Relaxed structures: RbMnF3

In RbMnF3, one Mn atom in 8 was replaced by Cr, Cu or Ga. All runs used one cell of 40 atoms, in which the atoms and the lattice relaxed.

RbMnF3 (Pm-3m), spin-polarized, relaxed in LDA (GPAW):
{"group": "Pm-3m", "cell": {"a": 4.138}, "sites": [["F", "3c", 0, 0.5, 0.5], ["Mn", "1b", 0.5, 0.5, 0.5], ["Rb", "1a", 0, 0, 0]]}

Cr substituting for Mn in RbMnF3 (Pm-3m), 1 in 8, spin-polarized, relaxed in LDA (GPAW):
{"group": "Pm-3m", "cell": {"a": 8.264}, "sites": [["Cr", "1b", 0.5, 0.5, 0.5], ["F", "6e", 0, 0, 0.2501], ["F", "6f", 0.2543, 0.5, 0.5], ["F", "12h", 0, 0.2504, 0.5], ["Mn", "1a", 0, 0, 0], ["Mn", "3c", 0, 0.5, 0.5], ["Mn", "3d", 0, 0, 0.5], ["Rb", "8g", 0.2504, 0.2504, 0.2504]]}

Cu substituting for Mn in RbMnF3 (Pm-3m), 1 in 8, spin-polarized, relaxed in LDA (GPAW):
{"group": "Pm-3m", "cell": {"a": 8.235}, "sites": [["Cu", "1a", 0, 0, 0], ["F", "6e", 0, 0, 0.2561], ["F", "6f", 0.2492, 0.5, 0.5], ["F", "12h", 0, 0.2489, 0.5], ["Mn", "1b", 0.5, 0.5, 0.5], ["Mn", "3c", 0, 0.5, 0.5], ["Mn", "3d", 0, 0, 0.5], ["Rb", "8g", 0.2471, 0.2471, 0.2471]]}

Ga substituting for Mn in RbMnF3 (Pm-3m), 1 in 8, spin-polarized, relaxed in LDA (GPAW):
{"group": "Pm-3m", "cell": {"a": 8.298}, "sites": [["F", "6e", 0, 0, 0.2603], ["F", "6f", 0.25, 0.5, 0.5], ["F", "12h", 0, 0.2501, 0.5], ["Ga", "1a", 0, 0, 0], ["Mn", "1b", 0.5, 0.5, 0.5], ["Mn", "3c", 0, 0.5, 0.5], ["Mn", "3d", 0, 0, 0.5], ["Rb", "8g", 0.2504, 0.2504, 0.2504]]}
